Relaxed structures: CuAlO2

Biaxial strain was applied to CuAlO2 in the (0001) plane. Positive strain is tensile. The atoms and the rest of the lattice relaxed, so that the only stress is the imposed one.

CuAlO2 (P63/mmc), -2% biaxial strain in the (0001) plane, relaxed in PBEsol (Quantum ESPRESSO) (doubtful):
{"group": "P6_3/mmc", "cell": {"a": 2.792, "c": 11.363}, "sites": [["Al", "2a", 0, 0, 0], ["Cu", "2c", "1/3", "2/3", 0.25], ["O", "4f", "1/3", "2/3", 0.0865]]}

CuAlO2 (P63/mmc), -1% biaxial strain in the (0001) plane, relaxed in PBEsol (Quantum ESPRESSO) (doubtful):
{"group": "P6_3/mmc", "cell": {"a": 2.821, "c": 11.325}, "sites": [["Al", "2a", 0, 0, 0], ["Cu", "2c", "1/3", "2/3", 0.25], ["O", "4f", "1/3", "2/3", 0.0861]]}

CuAlO2 (P63/mmc), +1% biaxial strain in the (0001) plane, relaxed in PBEsol (Quantum ESPRESSO) (doubtful):
{"group": "P6_3/mmc", "cell": {"a": 2.878, "c": 11.247}, "sites": [["Al", "2a", 0, 0, 0], ["Cu", "2c", "1/3", "2/3", 0.25], ["O", "4f", "1/3", "2/3", 0.0852]]}

CuAlO2 (P63/mmc), +2% biaxial strain in the (0001) plane, relaxed in PBEsol (Quantum ESPRESSO) (doubtful):
{"group": "P6_3/mmc", "cell": {"a": 2.906, "c": 11.21}, "sites": [["Al", "2a", 0, 0, 0], ["Cu", "2c", "1/3", "2/3", 0.25], ["O", "4f", "1/3", "2/3", 0.0848]]}

CuAlO2 (P63/mmc), +2% biaxial strain in the (0001) plane, other dimensions held, relaxed in PBEsol (Quantum ESPRESSO) (doubtful):
{"group": "P6_3/mmc", "cell": {"a": 2.906, "c": 11.285}, "sites": [["Al", "2a", 0, 0, 0], ["Cu", "2c", "1/3", "2/3", 0.25], ["O", "4f", "1/3", "2/3", 0.0849]]}
